Relaxed structures: MgGeN2

In MgGeN2, every N atom was replaced by P, As or Sb. Each began in the structure of MgGeN2, and the atoms and the lattice relaxed within its symmetry.

MgGeP2 (Pna21), relaxed in PBEsol (VASP):
{"group": "Pna2_1", "cell": {"a": 6.727, "b": 8.104, "c": 6.458}, "sites": [["Ge", "4a", 0.0714, 0.1267, 0.0081], ["Mg", "4a", 0.0892, 0.6207, 0.0047], ["P", "4a", 0.0593, 0.1131, 0.3697], ["P", "4a", 0.0989, 0.6391, 0.3975]]}

MgGeSb2 (Pna21), relaxed in PBEsol (VASP):
{"group": "Pna2_1", "cell": {"a": 7.606, "b": 9.013, "c": 7.29}, "sites": [["Ge", "4a", 0.072, 0.1281, 0.0081], ["Mg", "4a", 0.0918, 0.621, 0.0064], ["Sb", "4a", 0.0638, 0.117, 0.3727], ["Sb", "4a", 0.0979, 0.6333, 0.3928]]}
